Relaxed structures: AlN

The amount of C in AlN was varied, by putting it in place of one N atom in cells of 54, 32 and 16 atoms. In each cell the atoms and the lattice relaxed.

C substituting for N in AlN (Fm-3m), 12.5% C, spin-polarized, relaxed in PBEsol:
{"group": "Fm-3m", "cell": {"a": 8.146}, "sites": [["Al", "8c", 0.25, 0.25, 0.25], ["Al", "24e", 0, 0, 0.2497], ["C", "4b", 0, 0, 0.5], ["N", "4a", 0, 0, 0], ["N", "24d", 0, 0.25, 0.25]]}
